Crystal record: V6FePd (Pm-3)

This crystal was derived from V6CoNi (Pm-3) by replacing Co by Fe, then replacing Ni by Pd.

Method
We optimised the atoms and lattice with plane-wave PBEsol in Quantum ESPRESSO, keeping the symmetry. For comparison we relaxed it with the machine-learned potential SevenNet-l3i5 and PBE (VASP).

Computing times, on virtual CPUs of a shared server
Method | k-points | One run
PBEsol (Quantum ESPRESSO) | 9×9×9 | 1.9 min on 6 CPUs
PBE (VASP) | 9×9×9 | not given
SevenNet-l3i5 | n/a | under 1 s on 1 CPU
One run is the wall time to compute the 8-atom cell from scratch, at fixed geometry with those k-points, plus any analysis of its bands, orbitals and charges, which differs between methods.

The density of states is a broadened average over interpolated bands, and can be 20% or more from the value at the Fermi level itself. The properties listed below are for a state with no moment on Fe.

Structure
{"space_group": "Pm-3 (No. 200)", "abc_angstrom": [4.67, 4.67, 4.67], "angles": [90, 90, 90], "sites": [["V", "6f", 0, 0.5, 0.2573], ["Fe", "1b", 0.5, 0.5, 0.5], ["Pd", "1a", 0, 0, 0]]}

Properties
Method | Formation energy (eV/atom) | Volume per atom (Å³) | Bulk modulus (GPa) | Density of states at E_F (states/eV per atom)
PBEsol | −0.183 | 12.73 | n/a | 0.81
SevenNet-l3i5 | −0.151 | 13.24 | 195 | n/a
PBE | −0.157 | 13.23 | n/a | 0.85

It has no band gap in PBEsol, and the states at the Fermi level are mainly V d.

Stability
At 0 K, SevenNet-l3i5 finds no imaginary vibration in a supercell of 64 atoms.